Relaxed structures: TaW2Mo3N6

Biaxial strain was applied to TaW2Mo3N6 in the (11-20) plane. Positive strain is tensile. Indices refer to the conventional cell of the ordered crystal (P3m1). The atoms and the rest of the lattice relaxed, so that the only stress is the imposed one.

TaW2Mo3N6 (P3m1), -0.75% biaxial strain in the (11-20) plane, relaxed in PBEsol (VASP):
{"group": "Cm", "cell": {"a": 5.077, "b": 2.986, "c": 18.572, "beta": 90.0}, "sites": [["Mo", "2a", 0.1596, 0.5, 0.1181], ["Mo", "2a", 0.1676, 0.5, 0.4468], ["Mo", "2a", 0.4999, 0.5, 0.2829], ["N", "2a", 0.006, 0, 0.507], ["N", "2a", 0.01, 0, 0.8442], ["N", "2a", 0.1552, 0.5, 0.0136], ["N", "2a", 0.1618, 0.5, 0.3415], ["N", "2a", 0.1695, 0.5, 0.6744], ["N", "2a", 0.499, 0.5, 0.1775], ["Ta", "2a", 0.4934, 0.5, 0.9508], ["W", "2a", 0.0066, 0, 0.6124], ["W", "2a", 0.1714, 0.5, 0.7808]]}

TaW2Mo3N6 (P3m1), +0.75% biaxial strain in the (11-20) plane, relaxed in PBEsol (VASP):
{"group": "Cm", "cell": {"a": 5.154, "b": 2.922, "c": 18.853, "beta": 90.0}, "sites": [["Mo", "2a", 0.329, 0, 0.8823], ["Mo", "2a", 0.3327, 0, 0.5534], ["Mo", "2a", 0.4998, 0.5, 0.7176], ["N", "2a", 0.0012, 0, 0.8224], ["N", "2a", 0.0044, 0, 0.4926], ["N", "2a", 0.0073, 0, 0.1554], ["N", "2a", 0.326, 0, 0.9862], ["N", "2a", 0.3287, 0, 0.6581], ["N", "2a", 0.3341, 0, 0.3252], ["Ta", "2a", 0.4971, 0.5, 0.0495], ["W", "2a", 0.0044, 0, 0.3879], ["W", "2a", 0.3351, 0, 0.2193]]}

TaW2Mo3N6 (P3m1), +1.5% biaxial strain in the (11-20) plane, relaxed in PBEsol (VASP):
{"group": "Cm", "cell": {"a": 5.192, "b": 2.893, "c": 18.993, "beta": 90.0}, "sites": [["Mo", "2a", 0.0006, 0, 0.7178], ["Mo", "2a", 0.3263, 0, 0.8826], ["Mo", "2a", 0.3316, 0, 0.5534], ["N", "2a", 0.0032, 0, 0.8225], ["N", "2a", 0.0078, 0, 0.4925], ["N", "2a", 0.011, 0, 0.1553], ["N", "2a", 0.3218, 0, 0.9862], ["N", "2a", 0.3252, 0, 0.6581], ["N", "2a", 0.3337, 0, 0.325], ["Ta", "2a", 0.4963, 0.5, 0.0497], ["W", "2a", 0.0078, 0, 0.3879], ["W", "2a", 0.3346, 0, 0.2192]]}

TaW2Mo3N6 (P3m1), +1.5% biaxial strain in the (11-20) plane, other dimensions held, relaxed in PBEsol (VASP):
{"group": "Cm", "cell": {"a": 5.192, "b": 2.954, "c": 18.993, "beta": 90.0}, "sites": [["Mo", "2a", 0.0009, 0, 0.7174], ["Mo", "2a", 0.3311, 0, 0.8823], ["Mo", "2a", 0.3323, 0, 0.5532], ["N", "2a", 0.0021, 0, 0.8226], ["N", "2a", 0.0027, 0, 0.4926], ["N", "2a", 0.0036, 0, 0.1555], ["N", "2a", 0.3296, 0, 0.9865], ["N", "2a", 0.3305, 0, 0.6583], ["N", "2a", 0.3326, 0, 0.3253], ["Ta", "2a", 0.4993, 0.5, 0.0494], ["W", "2a", 0.0025, 0, 0.3877], ["W", "2a", 0.3328, 0, 0.2192]]}
